Relaxed structures: Cd5ZnS2Se4

One point defect at a time was put into Cd5ZnS2Se4: Se-on-S antisite (site 1 of 2); Se-on-S antisite (site 2 of 2); Zn interstitial. The perfect cell has 36 atoms. Its lattice was held, and the atoms relaxed.

Cd5ZnS2Se4 (P3m1), relaxed in r2SCAN (VASP):
{"group": "P3m1", "cell": {"a": 4.219, "c": 20.781}, "sites": [["Cd", "1b", "1/3", "2/3", 0.1676], ["Cd", "1b", "1/3", "2/3", 0.4903], ["Cd", "1b", "1/3", "2/3", 0.8399], ["Cd", "1c", "2/3", "1/3", 0.3292], ["Cd", "1c", "2/3", "1/3", 0.6651], ["S", "1b", "1/3", "2/3", 0.3679], ["S", "1c", "2/3", "1/3", 0.2066], ["Se", "1b", "1/3", "2/3", 0.0394], ["Se", "1b", "1/3", "2/3", 0.7125], ["Se", "1c", "2/3", "1/3", 0.5377], ["Se", "1c", "2/3", "1/3", 0.887], ["Zn", "1c", "2/3", "1/3", 0.0052]]}

A neutral Se-on-S antisite (site 1 of 2) in Cd5ZnS2Se4 (P3m1), 36-atom cell, relaxed in r2SCAN (VASP):
{"group": "P31m", "cell": {"a": 7.308, "c": 20.781}, "sites": [["Cd", "1a", 0, 0, 0.161], ["Cd", "1a", 0, 0, 0.5047], ["Cd", "1a", 0, 0, 0.8321], ["Cd", "2b", "1/3", "2/3", 0.1591], ["Cd", "2b", "1/3", "2/3", 0.5095], ["Cd", "2b", "1/3", "2/3", 0.8342], ["Cd", "3c", 0, 0.657, 0.6726], ["Cd", "3c", 0, 0.6649, 0.3338], ["S", "2b", "1/3", "2/3", 0.6317], ["S", "3c", 0, 0.665, 0.7949], ["Se", "1a", 0, 0, 0.2881], ["Se", "1a", 0, 0, 0.6316], ["Se", "1a", 0, 0, 0.9605], ["Se", "2b", "1/3", "2/3", 0.2863], ["Se", "2b", "1/3", "2/3", 0.9619], ["Se", "3c", 0, 0.6637, 0.461], ["Se", "3c", 0, 0.6678, 0.1131], ["Zn", "3c", 0, 0.6674, 0.9951]]}

A neutral Se-on-S antisite (site 1 of 2) in Cd5ZnS2Se4 (P3m1), 36-atom cell, relaxed in PBEsol (VASP):
{"group": "P31m", "cell": {"a": 7.251, "c": 20.627}, "sites": [["Cd", "1a", 0, 0, 0.1612], ["Cd", "1a", 0, 0, 0.505], ["Cd", "1a", 0, 0, 0.8316], ["Cd", "2b", "1/3", "2/3", 0.1593], ["Cd", "2b", "1/3", "2/3", 0.5097], ["Cd", "2b", "1/3", "2/3", 0.8339], ["Cd", "3c", 0, 0.6566, 0.6727], ["Cd", "3c", 0, 0.665, 0.334], ["S", "2b", "1/3", "2/3", 0.6318], ["S", "3c", 0, 0.6649, 0.7949], ["Se", "1a", 0, 0, 0.2882], ["Se", "1a", 0, 0, 0.6318], ["Se", "1a", 0, 0, 0.96], ["Se", "2b", "1/3", "2/3", 0.2865], ["Se", "2b", "1/3", "2/3", 0.9617], ["Se", "3c", 0, 0.6637, 0.4611], ["Se", "3c", 0, 0.6679, 0.1132], ["Zn", "3c", 0, 0.6678, 0.9947]]}

A neutral Se-on-S antisite (site 2 of 2) in Cd5ZnS2Se4 (P3m1), 36-atom cell, relaxed in r2SCAN (VASP):
{"group": "P31m", "cell": {"a": 7.308, "c": 20.781}, "sites": [["Cd", "1a", 0, 0, 0.3358], ["Cd", "1a", 0, 0, 0.6665], ["Cd", "2b", "1/3", "2/3", 0.334], ["Cd", "2b", "1/3", "2/3", 0.6702], ["Cd", "3c", 0, 0.3323, 0.1605], ["Cd", "3c", 0, 0.3351, 0.5087], ["Cd", "3c", 0, 0.3436, 0.8342], ["S", "2b", "1/3", "2/3", 0.7928], ["S", "3c", 0, 0.3354, 0.6308], ["Se", "1a", 0, 0, 0.1129], ["Se", "1a", 0, 0, 0.4628], ["Se", "1a", 0, 0, 0.7935], ["Se", "2b", "1/3", "2/3", 0.1142], ["Se", "2b", "1/3", "2/3", 0.4612], ["Se", "3c", 0, 0.3322, 0.2876], ["Se", "3c", 0, 0.3348, 0.962], ["Zn", "1a", 0, 0, 0.9947], ["Zn", "2b", "1/3", "2/3", 0.9963]]}

A neutral Se-on-S antisite (site 2 of 2) in Cd5ZnS2Se4 (P3m1), 36-atom cell, relaxed in PBEsol (VASP):
{"group": "P31m", "cell": {"a": 7.251, "c": 20.627}, "sites": [["Cd", "1a", 0, 0, 0.336], ["Cd", "1a", 0, 0, 0.6665], ["Cd", "2b", "1/3", "2/3", 0.3341], ["Cd", "2b", "1/3", "2/3", 0.67], ["Cd", "3c", 0, 0.3319, 0.1607], ["Cd", "3c", 0, 0.335, 0.5089], ["Cd", "3c", 0, 0.3441, 0.834], ["S", "2b", "1/3", "2/3", 0.7926], ["S", "3c", 0, 0.3353, 0.6309], ["Se", "1a", 0, 0, 0.1127], ["Se", "1a", 0, 0, 0.4629], ["Se", "1a", 0, 0, 0.7935], ["Se", "2b", "1/3", "2/3", 0.1145], ["Se", "2b", "1/3", "2/3", 0.4612], ["Se", "3c", 0, 0.3321, 0.2878], ["Se", "3c", 0, 0.335, 0.9618], ["Zn", "1a", 0, 0, 0.994], ["Zn", "2b", "1/3", "2/3", 0.9962]]}

A neutral Zn interstitial in Cd5ZnS2Se4 (P3m1), 36-atom cell, relaxed in r2SCAN (VASP):
{"group": "P31m", "cell": {"a": 7.308, "c": 20.781}, "sites": [["Cd", "3c", 0, 0.3333, 0.3355], ["Cd", "3c", 0, 0.337, 0.6675], ["Cd", "3c", 0, 0.666, 0.1625], ["Cd", "3c", 0, 0.6678, 0.5084], ["Cd", "3c", 0, 0.6767, 0.8281], ["S", "3c", 0, 0.3477, 0.7896], ["S", "3c", 0, 0.6698, 0.63], ["Se", "3c", 0, 0.3322, 0.1162], ["Se", "3c", 0, 0.3341, 0.462], ["Se", "3c", 0, 0.658, 0.9625], ["Se", "3c", 0, 0.6665, 0.289], ["Zn", "1a", 0, 0, 0.9006], ["Zn", "3c", 0, 0.3299, 0.9991]]}

A neutral Zn interstitial in Cd5ZnS2Se4 (P3m1), 36-atom cell, relaxed in PBEsol (VASP):
{"group": "P31m", "cell": {"a": 7.251, "c": 20.627}, "sites": [["Cd", "3c", 0, 0.3333, 0.3356], ["Cd", "3c", 0, 0.3361, 0.6677], ["Cd", "3c", 0, 0.6663, 0.1624], ["Cd", "3c", 0, 0.6675, 0.5088], ["Cd", "3c", 0, 0.6726, 0.8285], ["S", "3c", 0, 0.344, 0.7901], ["S", "3c", 0, 0.6691, 0.6305], ["Se", "3c", 0, 0.3323, 0.1158], ["Se", "3c", 0, 0.334, 0.4622], ["Se", "3c", 0, 0.6561, 0.9618], ["Se", "3c", 0, 0.6665, 0.2889], ["Zn", "1a", 0, 0, 0.9001], ["Zn", "3c", 0, 0.3269, 0.998]]}
